Relaxed structures: TiMo3Se2Te6

Biaxial strain was applied to TiMo3Se2Te6 in the (0001) plane. Positive strain is tensile. The atoms and the rest of the lattice relaxed, so that the only stress is the imposed one.

TiMo3Se2Te6 (P3m1), relaxed in rev-vdW-DF2 (VASP):
{"group": "P3m1", "cell": {"a": 3.516, "c": 27.423}, "sites": [["Mo", "1a", 0, 0, 0.1193], ["Mo", "1b", "1/3", "2/3", 0.3767], ["Mo", "1b", "1/3", "2/3", 0.8791], ["Se", "1b", "1/3", "2/3", 0.0615], ["Se", "1b", "1/3", "2/3", 0.5615], ["Te", "1a", 0, 0, 0.3104], ["Te", "1a", 0, 0, 0.4432], ["Te", "1a", 0, 0, 0.8125], ["Te", "1a", 0, 0, 0.9453], ["Te", "1b", "1/3", "2/3", 0.1864], ["Te", "1b", "1/3", "2/3", 0.6871], ["Ti", "1a", 0, 0, 0.6169]]}

TiMo3Se2Te6 (P3m1), -0.5% biaxial strain in the (0001) plane, relaxed in r2SCAN+rVV10 (VASP):
{"group": "P3m1", "cell": {"a": 3.514, "c": 27.755}, "sites": [["Mo", "1a", 0, 0, 0.1194], ["Mo", "1b", "1/3", "2/3", 0.3768], ["Mo", "1b", "1/3", "2/3", 0.8791], ["Se", "1b", "1/3", "2/3", 0.0627], ["Se", "1b", "1/3", "2/3", 0.5625], ["Te", "1a", 0, 0, 0.3118], ["Te", "1a", 0, 0, 0.4421], ["Te", "1a", 0, 0, 0.8139], ["Te", "1a", 0, 0, 0.9441], ["Te", "1b", "1/3", "2/3", 0.1851], ["Te", "1b", "1/3", "2/3", 0.6855], ["Ti", "1a", 0, 0, 0.6169]]}

TiMo3Se2Te6 (P3m1), -0.5% biaxial strain in the (0001) plane, relaxed in rev-vdW-DF2 (VASP):
{"group": "P3m1", "cell": {"a": 3.499, "c": 27.507}, "sites": [["Mo", "1a", 0, 0, 0.1194], ["Mo", "1b", "1/3", "2/3", 0.3767], ["Mo", "1b", "1/3", "2/3", 0.8791], ["Se", "1b", "1/3", "2/3", 0.0615], ["Se", "1b", "1/3", "2/3", 0.5614], ["Te", "1a", 0, 0, 0.3103], ["Te", "1a", 0, 0, 0.4433], ["Te", "1a", 0, 0, 0.8125], ["Te", "1a", 0, 0, 0.9454], ["Te", "1b", "1/3", "2/3", 0.1865], ["Te", "1b", "1/3", "2/3", 0.6871], ["Ti", "1a", 0, 0, 0.6168]]}

TiMo3Se2Te6 (P3m1), -1% biaxial strain in the (0001) plane, relaxed in r2SCAN+rVV10 (VASP):
{"group": "P3m1", "cell": {"a": 3.497, "c": 27.829}, "sites": [["Mo", "1a", 0, 0, 0.1195], ["Mo", "1b", "1/3", "2/3", 0.3769], ["Mo", "1b", "1/3", "2/3", 0.8791], ["Se", "1b", "1/3", "2/3", 0.0627], ["Se", "1b", "1/3", "2/3", 0.5624], ["Te", "1a", 0, 0, 0.3117], ["Te", "1a", 0, 0, 0.4421], ["Te", "1a", 0, 0, 0.8138], ["Te", "1a", 0, 0, 0.9442], ["Te", "1b", "1/3", "2/3", 0.1852], ["Te", "1b", "1/3", "2/3", 0.6855], ["Ti", "1a", 0, 0, 0.6169]]}

TiMo3Se2Te6 (P3m1), -1% biaxial strain in the (0001) plane, relaxed in rev-vdW-DF2 (VASP):
{"group": "P3m1", "cell": {"a": 3.481, "c": 27.584}, "sites": [["Mo", "1a", 0, 0, 0.1194], ["Mo", "1b", "1/3", "2/3", 0.3768], ["Mo", "1b", "1/3", "2/3", 0.8791], ["Se", "1b", "1/3", "2/3", 0.0615], ["Se", "1b", "1/3", "2/3", 0.5612], ["Te", "1a", 0, 0, 0.3103], ["Te", "1a", 0, 0, 0.4434], ["Te", "1a", 0, 0, 0.8124], ["Te", "1a", 0, 0, 0.9455], ["Te", "1b", "1/3", "2/3", 0.1866], ["Te", "1b", "1/3", "2/3", 0.6872], ["Ti", "1a", 0, 0, 0.6167]]}

TiMo3Se2Te6 (P3m1), -1.5% biaxial strain in the (0001) plane, relaxed in r2SCAN+rVV10 (VASP):
{"group": "P3m1", "cell": {"a": 3.479, "c": 27.906}, "sites": [["Mo", "1a", 0, 0, 0.1196], ["Mo", "1b", "1/3", "2/3", 0.3769], ["Mo", "1b", "1/3", "2/3", 0.879], ["Se", "1b", "1/3", "2/3", 0.0627], ["Se", "1b", "1/3", "2/3", 0.5623], ["Te", "1a", 0, 0, 0.3117], ["Te", "1a", 0, 0, 0.4422], ["Te", "1a", 0, 0, 0.8137], ["Te", "1a", 0, 0, 0.9443], ["Te", "1b", "1/3", "2/3", 0.1854], ["Te", "1b", "1/3", "2/3", 0.6854], ["Ti", "1a", 0, 0, 0.6168]]}

TiMo3Se2Te6 (P3m1), -1.5% biaxial strain in the (0001) plane, relaxed in rev-vdW-DF2 (VASP):
{"group": "P3m1", "cell": {"a": 3.463, "c": 27.662}, "sites": [["Mo", "1a", 0, 0, 0.1196], ["Mo", "1b", "1/3", "2/3", 0.3768], ["Mo", "1b", "1/3", "2/3", 0.8789], ["Se", "1b", "1/3", "2/3", 0.0616], ["Se", "1b", "1/3", "2/3", 0.561], ["Te", "1a", 0, 0, 0.3103], ["Te", "1a", 0, 0, 0.4435], ["Te", "1a", 0, 0, 0.8122], ["Te", "1a", 0, 0, 0.9455], ["Te", "1b", "1/3", "2/3", 0.1868], ["Te", "1b", "1/3", "2/3", 0.6872], ["Ti", "1a", 0, 0, 0.6166]]}

TiMo3Se2Te6 (P3m1), -1.5% biaxial strain in the (0001) plane, other dimensions held, relaxed in r2SCAN+rVV10 (VASP):
{"group": "P3m1", "cell": {"a": 3.479, "c": 27.69}, "sites": [["Mo", "1a", 0, 0, 0.1195], ["Mo", "1b", "1/3", "2/3", 0.3769], ["Mo", "1b", "1/3", "2/3", 0.879], ["Se", "1b", "1/3", "2/3", 0.0623], ["Se", "1b", "1/3", "2/3", 0.562], ["Te", "1a", 0, 0, 0.3112], ["Te", "1a", 0, 0, 0.4427], ["Te", "1a", 0, 0, 0.8131], ["Te", "1a", 0, 0, 0.9446], ["Te", "1b", "1/3", "2/3", 0.1858], ["Te", "1b", "1/3", "2/3", 0.686], ["Ti", "1a", 0, 0, 0.6169]]}

TiMo3Se2Te6 (P3m1), -1.5% biaxial strain in the (0001) plane, other dimensions held, relaxed in rev-vdW-DF2 (VASP):
{"group": "P3m1", "cell": {"a": 3.463, "c": 27.427}, "sites": [["Mo", "1a", 0, 0, 0.1195], ["Mo", "1b", "1/3", "2/3", 0.3767], ["Mo", "1b", "1/3", "2/3", 0.8789], ["Se", "1b", "1/3", "2/3", 0.0611], ["Se", "1b", "1/3", "2/3", 0.5607], ["Te", "1a", 0, 0, 0.3097], ["Te", "1a", 0, 0, 0.444], ["Te", "1a", 0, 0, 0.8117], ["Te", "1a", 0, 0, 0.9459], ["Te", "1b", "1/3", "2/3", 0.1872], ["Te", "1b", "1/3", "2/3", 0.6878], ["Ti", "1a", 0, 0, 0.6167]]}
